Relaxed structures: GaGe2Sb

Films of GaGe2Sb with (110) faces were cut to different thicknesses. Each has the bulk's composition, and bare surfaces. Indices refer to the conventional cell of the ordered crystal (I-42d). The in-plane lattice was held at the bulk's, and all atoms relaxed.

The (110) surface of GaGe2Sb (I-42d), 4.2 Å film, relaxed in r2SCAN:
8
Lattice="7.2713 0.0017 0 -2.4576 6.8434 0 0 0 15.3361" pbc="T T F"
Ge 2.4 5.789 6.207
Ge 0.297 2.501 6.511
Sb 7.015 0.025 7.246
Ga 2.348 3.665 7.473
Ga 3.577 0.244 7.863
Sb 5.786 3.447 8.09
Ge -0.932 5.923 8.825
Ge 3.628 2.367 9.129

The (110) surface of GaGe2Sb (I-42d), 4.2 Å film, relaxed in PBEsol:
8
Lattice="7.258 -0.0001 0 -2.4548 6.8303 0 0 0 15.3361" pbc="T T F"
Ge 2.403 5.755 6.178
Ge 0.316 2.491 6.504
Sb 6.965 0.041 7.309
Ga 2.35 3.666 7.516
Ga 3.578 0.251 7.82
Sb 5.738 3.457 8.027
Ge -0.912 5.906 8.832
Ge 3.631 2.339 9.158

The (110) surface of GaGe2Sb (I-42d), 6.3 Å film, relaxed in r2SCAN:
12
Lattice="7.2713 0.0017 0 -2.4576 6.8434 0 0 0 17.4237" pbc="T T F"
Ge -0.184 2.555 6.218
Sb -2.238 6.671 6.417
Ga 1.969 3.509 7.036
Ge 2.624 5.877 7.197
Ge 3.624 2.59 8.643
Ga 3.489 0.104 8.712
Sb -1.044 3.292 8.712
Ge -1.263 5.98 8.78
Ge 2.577 5.81 10.227
Ga 7.042 0.385 10.388
Sb 2.643 3.274 11.006
Ge -0.06 2.732 11.206

The (110) surface of GaGe2Sb (I-42d), 6.3 Å film, relaxed in PBEsol:
12
Lattice="7.258 -0.0001 0 -2.4548 6.8303 0 0 0 17.4237" pbc="T T F"
Ge -0.196 2.517 6.214
Sb -2.202 6.642 6.461
Ga 1.93 3.531 7.03
Ge 2.635 5.888 7.243
Ge 3.639 2.613 8.583
Ga 3.441 0.132 8.712
Sb -1.007 3.26 8.712
Ge -1.281 5.938 8.841
Ge 2.555 5.774 10.181
Ga 6.989 0.404 10.393
Sb 2.665 3.241 10.963
Ge -0.034 2.748 11.21

The (110) surface of GaGe2Sb (I-42d), 8.4 Å film, relaxed in r2SCAN:
16
Lattice="7.2713 0.0017 0 -2.4576 6.8434 0 0 0 19.5112" pbc="T T F"
Ge -0.182 2.62 6.185
Sb -2.252 6.751 6.389
Ga 2.008 3.512 7.008
Ge 2.652 5.866 7.093
Ge 3.603 2.503 8.635
Sb -1.127 3.422 8.61
Ga 3.622 0.032 8.729
Ge -1.205 6.093 8.772
Ge 2.43 6.094 10.739
Ga 7.258 0.033 10.782
Ge -0.032 2.502 10.876
Sb 2.509 3.423 10.901
Ge -0.984 5.865 12.418
Ga 5.644 3.513 12.503
Sb 1.384 6.752 13.122
Ge 3.454 2.621 13.326

The (110) surface of GaGe2Sb (I-42d), 8.4 Å film, relaxed in PBEsol:
16
Lattice="7.258 -0.0001 0 -2.4548 6.8303 0 0 0 19.5112" pbc="T T F"
Ge -0.209 2.6 6.183
Sb -2.236 6.727 6.397
Ga 1.97 3.499 7.022
Ge 2.666 5.841 7.125
Ge 3.604 2.514 8.627
Sb -1.108 3.424 8.614
Ga 3.617 0.041 8.727
Ge -1.205 6.089 8.783
Ge 2.424 6.089 10.729
Ga -0.012 0.042 10.785
Ge -0.025 2.514 10.884
Sb 2.521 3.424 10.898
Ge -0.963 5.841 12.386
Ga 5.599 3.499 12.489
Sb 1.393 6.727 13.115
Ge 3.42 2.6 13.328

The (110) surface of GaGe2Sb (I-42d), 10.4 Å film, relaxed in r2SCAN:
20
Lattice="7.2713 0.0017 0 -2.4576 6.8434 0 0 0 21.5987" pbc="T T F"
Ge -0.182 2.63 6.209
Sb -2.244 6.763 6.364
Ga 2.02 3.524 6.986
Ge 2.667 5.873 7.087
Ge 3.628 2.49 8.591
Sb -1.122 3.447 8.629
Ga 3.599 0.016 8.714
Ge -1.236 6.117 8.77
Ge 2.47 6.093 10.699
Sb 2.422 3.412 10.799
Ga -2.435 6.827 10.799
Ge -0.085 2.46 10.9
Ge -1.361 5.94 12.829
Ga 6.016 3.453 12.885
Ge 3.698 2.589 13.008
Sb 1.191 6.735 12.97
Ge 0.189 2.348 14.512
Ga 2.181 3.753 14.613
Sb -2.31 6.67 15.235
Ge 2.277 6.126 15.39

The (110) surface of GaGe2Sb (I-42d), 10.4 Å film, relaxed in PBEsol:
20
Lattice="7.258 -0.0001 0 -2.4548 6.8303 0 0 0 21.5987" pbc="T T F"
Ge -0.203 2.616 6.198
Sb -2.234 6.74 6.37
Ga 1.985 3.51 7.006
Ge 2.683 5.848 7.141
Ge 3.632 2.497 8.584
Sb -1.099 3.446 8.621
Ga 3.587 0.021 8.729
Ge -1.245 6.111 8.772
Ge 2.46 6.078 10.699
Sb 2.423 3.4 10.799
Ga -2.438 6.818 10.799
Ge -0.085 2.459 10.9
Ge -1.369 5.936 12.827
Ga 5.997 3.447 12.87
Ge 3.681 2.568 13.015
Sb 1.189 6.699 12.977
Ge 0.207 2.328 14.458
Ga 2.171 3.775 14.593
Sb -2.295 6.653 15.229
Ge 2.273 6.137 15.401
